Magnetic moments of Lu2CoO4 (Pnma)

The starting structure is that of BeY2O4 (Pnma), with Be replaced by Co, and Y replaced by Lu. With the Lu_3 pseudopotential, Lu's bonds to O and F come out up to about 1% shorter than in all-electron runs with the same functional, and volumes up to 4% smaller.

Method
VASP relaxed the atoms and the lattice in PBE+U, with PBE PAW potentials (O, Co, Lu_3), a 520 eV cutoff, Gaussian smearing of 0.05 eV, U = 3.32 eV on Co d and 2×7×2 k-points along the computed cell's own vectors. r2SCAN was run once at that geometry, with no U, from the same starting spins. The spins are collinear and spin–orbit coupling is left out, so no moment has an orbital part. An atom's moment is the part within a sphere round it, so the atoms' moments needn't add up to the cell's. In a test, such moments on V to Ni lay typically 0.2 to 0.4 μB from measured ordered moments. In a test, a search of spin orders like the one below ended with antiparallel spins for three in four known antiferromagnets, and with parallel ones for seven in eight ferromagnets.

Computing times, on virtual CPUs of a shared Intel Xeon server
Method | k-points | Work | Runs | Total CPU time
PBE+U (VASP) | 2×7×2 | 1 cell of 28 atoms, relaxed | 7 | 7.6 h
r2SCAN (VASP) | 2×7×2 | 1 cell of 28 atoms, fixed geometry | 1 | 91 min
A total includes any relaxation, mostly from another method's geometry, and further runs for band edges, spin states, other properties or references, whose cells and meshes can differ.

The PBE+U formation energy is against the pure elements, each relaxed by the same method but with no U on Co. It includes the fitted corrections of Wang et al. (2021) that the Materials Project uses: −0.687 eV for each O and −1.638 eV for each Co. In a test on known compounds, such values lay typically 0.05 eV per atom from measured enthalpies, and over 0.18 in one case of ten. It doesn't show whether the crystal is stable against other compounds.

Structure
The crystal is orthorhombic (Pnma). Its 28-atom cell in fractional coordinates:
a, b, c = 10.454, 3.43, 10.838 Å; α, β, γ = 90°, 90°, 90°
O 0.4961 0.25 0.1653
O 0.5039 0.75 0.8347
O 0.0039 0.75 0.6653
O 0.9961 0.25 0.3347
O 0.2459 0.25 0.2497
O 0.7541 0.75 0.7503
O 0.2541 0.75 0.7497
O 0.7459 0.25 0.2503
O 0.2452 0.75 0.0455
O 0.7548 0.25 0.9545
O 0.2548 0.25 0.5455
O 0.7452 0.75 0.4545
O 0.9738 0.75 0.1039
O 0.0262 0.25 0.8961
O 0.5262 0.25 0.6039
O 0.4738 0.75 0.3961
Co 0.659 0.25 0.0971
Co 0.341 0.75 0.9029
Co 0.841 0.75 0.5971
Co 0.159 0.25 0.4029
Lu 0.6086 0.25 0.4095
Lu 0.3914 0.75 0.5905
Lu 0.8914 0.75 0.9095
Lu 0.1086 0.25 0.0905
Lu 0.6223 0.25 0.7855
Lu 0.3777 0.75 0.2145
Lu 0.8777 0.75 0.2855
Lu 0.1223 0.25 0.7145

Spin moments in μB, in the same order of atoms:
PBE+U: 0.08 0.08 −0.08 −0.08 −0.08 −0.08 0.08 0.08 0.08 0.08 −0.08 −0.08 0.00 0.00 0.00 0.00 2.62 2.62 −2.62 −2.62 −0.01 −0.01 0.01 0.01 0.01 0.01 −0.01 −0.01
r2SCAN: 0.10 0.10 −0.10 −0.10 −0.10 −0.10 0.10 0.10 0.10 0.10 −0.10 −0.10 0.00 0.00 0.00 0.00 2.58 2.58 −2.58 −2.58 −0.01 −0.01 0.01 0.01 0.01 0.01 −0.01 −0.01

Results
Property | Method and value
Net spin moment of the 28-atom cell | PBE+U gives 0.00 μB, r2SCAN gives 0.00 μB
Formation energy | PBE+U gives −3.250 eV/atom
Volume | PBE+U gives 13.88 Å³ per atom

In PBE+U the state given has antiparallel spins that cancel, and a gap at the computed k-points. Its spins started with sizes of 4 μB on Co. The crystal was first relaxed from a start with parallel spins, and two other patterns of signs were then tried at that geometry. The lower lay 6 meV per atom of Co below the first state, so it was relaxed in its turn and is the one given. The first had parallel spins, with a net moment of 12.00 μB for this cell. So small a difference leaves the true order open. The relaxation kept the symmetry of the atoms and their starting spins. Any distortions of under 0.02 Å were then averaged out.